Relaxed structures: RuAsTe

Shear strain was applied to RuAsTe between [100] and [010]. The strain is the decrease of the right angle between them, in hundredths of a radian. Only the atoms relaxed in the strained cells.

RuAsTe (P21/c), relaxed in HSE06 (our DFT code):
{"group": "P2_1/c", "cell": {"a": 6.336, "b": 6.293, "c": 6.387, "beta": 113.46}, "sites": [["As", "4e", 0.1471, 0.6432, 0.3295], ["Ru", "4e", 0.2156, 0.5083, 0.7052], ["Te", "4e", 0.343, 0.1238, 0.6333]]}

RuAsTe (P21/c), relaxed in BEEF-vdW (VASP):
{"group": "P2_1/c", "cell": {"a": 6.462, "b": 6.398, "c": 6.51, "beta": 113.57}, "sites": [["As", "4e", 0.1462, 0.6446, 0.331], ["Ru", "4e", 0.2151, 0.5087, 0.7053], ["Te", "4e", 0.344, 0.125, 0.6338]]}

RuAsTe (P21/c), +1.8% shear strain between [100] and [010], relaxed in HSE06 (our DFT code):
{"group": "P-1", "cell": {"a": 6.291, "b": 6.337, "c": 6.388, "alpha": 66.52, "beta": 89.59, "gamma": 88.97}, "sites": [["As", "2i", 0.1427, 0.8517, 0.8295], ["As", "2i", 0.3565, 0.854, 0.3295], ["Ru", "2i", 0.0088, 0.7844, 0.2052], ["Ru", "2i", 0.4921, 0.7845, 0.705], ["Te", "2i", 0.1229, 0.3423, 0.3671], ["Te", "2i", 0.3754, 0.3437, 0.8665]]}

RuAsTe (P21/c), +1.8% shear strain between [100] and [010], relaxed in PBEsol (our DFT code):
{"group": "P-1", "cell": {"a": 6.283, "b": 6.342, "c": 6.401, "alpha": 66.29, "beta": 89.59, "gamma": 88.97}, "sites": [["As", "2i", 0.1449, 0.852, 0.83], ["As", "2i", 0.3541, 0.8543, 0.3299], ["Ru", "2i", 0.0087, 0.7842, 0.2048], ["Ru", "2i", 0.4922, 0.7844, 0.7046], ["Te", "2i", 0.1249, 0.3433, 0.368], ["Te", "2i", 0.3733, 0.3448, 0.8674]]}

RuAsTe (P21/c), +1.8% shear strain between [100] and [010], relaxed in r2SCAN (our DFT code):
{"group": "P-1", "cell": {"a": 6.327, "b": 6.396, "c": 6.44, "alpha": 66.6, "beta": 89.59, "gamma": 88.97}, "sites": [["As", "2i", 0.1433, 0.8527, 0.8309], ["As", "2i", 0.3561, 0.8548, 0.3308], ["Ru", "2i", 0.0095, 0.785, 0.2057], ["Ru", "2i", 0.4916, 0.7851, 0.7055], ["Te", "2i", 0.1237, 0.3433, 0.3663], ["Te", "2i", 0.3746, 0.3446, 0.8657]]}

RuAsTe (P21/c), +3.6% shear strain between [100] and [010], relaxed in HSE06 (our DFT code):
{"group": "P-1", "cell": {"a": 6.292, "b": 6.338, "c": 6.388, "alpha": 66.52, "beta": 89.17, "gamma": 87.94}, "sites": [["As", "2i", 0.1422, 0.8505, 0.8295], ["As", "2i", 0.3561, 0.8551, 0.3295], ["Ru", "2i", 0.0094, 0.7843, 0.2053], ["Ru", "2i", 0.4925, 0.7845, 0.7048], ["Te", "2i", 0.1219, 0.3415, 0.3675], ["Te", "2i", 0.3746, 0.3444, 0.8664]]}

RuAsTe (P21/c), +3.6% shear strain between [100] and [010], relaxed in PBEsol (our DFT code):
{"group": "P-1", "cell": {"a": 6.284, "b": 6.342, "c": 6.401, "alpha": 66.29, "beta": 89.17, "gamma": 87.94}, "sites": [["As", "2i", 0.1443, 0.8507, 0.8301], ["As", "2i", 0.3537, 0.8555, 0.3298], ["Ru", "2i", 0.0092, 0.7842, 0.2049], ["Ru", "2i", 0.4926, 0.7845, 0.7044], ["Te", "2i", 0.1239, 0.3426, 0.3684], ["Te", "2i", 0.3725, 0.3454, 0.8672]]}

RuAsTe (P21/c), +3.6% shear strain between [100] and [010], relaxed in r2SCAN (our DFT code):
{"group": "P-1", "cell": {"a": 6.328, "b": 6.397, "c": 6.44, "alpha": 66.6, "beta": 89.17, "gamma": 87.94}, "sites": [["As", "2i", 0.1429, 0.8516, 0.831], ["As", "2i", 0.3558, 0.8557, 0.3308], ["Ru", "2i", 0.01, 0.7849, 0.2058], ["Ru", "2i", 0.4921, 0.7852, 0.7053], ["Te", "2i", 0.1228, 0.3425, 0.3666], ["Te", "2i", 0.3739, 0.3451, 0.8656]]}

RuAsTe (P21/c), +5.4% shear strain between [100] and [010], relaxed in HSE06 (our DFT code):
{"group": "P-1", "cell": {"a": 6.293, "b": 6.339, "c": 6.388, "alpha": 66.52, "beta": 88.76, "gamma": 86.91}, "sites": [["As", "2i", 0.1417, 0.8493, 0.8296], ["As", "2i", 0.3558, 0.856, 0.3295], ["Ru", "2i", 0.0099, 0.7843, 0.2053], ["Ru", "2i", 0.493, 0.7846, 0.7047], ["Te", "2i", 0.1209, 0.3406, 0.3679], ["Te", "2i", 0.3739, 0.3449, 0.8663]]}

RuAsTe (P21/c), +5.4% shear strain between [100] and [010], relaxed in PBEsol (our DFT code):
{"group": "P-1", "cell": {"a": 6.285, "b": 6.344, "c": 6.401, "alpha": 66.28, "beta": 88.76, "gamma": 86.91}, "sites": [["As", "2i", 0.1437, 0.8494, 0.8302], ["As", "2i", 0.3532, 0.8565, 0.3298], ["Ru", "2i", 0.0097, 0.7842, 0.2049], ["Ru", "2i", 0.4931, 0.7846, 0.7042], ["Te", "2i", 0.1228, 0.3417, 0.3689], ["Te", "2i", 0.3718, 0.346, 0.8672]]}

RuAsTe (P21/c), +5.4% shear strain between [100] and [010], relaxed in r2SCAN (our DFT code):
{"group": "P-1", "cell": {"a": 6.329, "b": 6.398, "c": 6.44, "alpha": 66.6, "beta": 88.76, "gamma": 86.91}, "sites": [["As", "2i", 0.1425, 0.8505, 0.8311], ["As", "2i", 0.3556, 0.8567, 0.3307], ["Ru", "2i", 0.0106, 0.7849, 0.2058], ["Ru", "2i", 0.4926, 0.7853, 0.7051], ["Te", "2i", 0.1218, 0.3418, 0.3671], ["Te", "2i", 0.3732, 0.3456, 0.8656]]}

RuAsTe (P21/c), +5.4% shear strain between [100] and [010], relaxed in BEEF-vdW (VASP):
{"group": "P-1", "cell": {"a": 6.4, "b": 6.465, "c": 6.511, "alpha": 66.42, "beta": 88.76, "gamma": 86.91}, "sites": [["As", "2i", 0.1432, 0.8502, 0.8312], ["As", "2i", 0.3544, 0.8569, 0.3308], ["Ru", "2i", 0.0102, 0.7847, 0.2054], ["Ru", "2i", 0.4928, 0.7851, 0.7047], ["Te", "2i", 0.1221, 0.3416, 0.3675], ["Te", "2i", 0.3726, 0.3458, 0.8658]]}
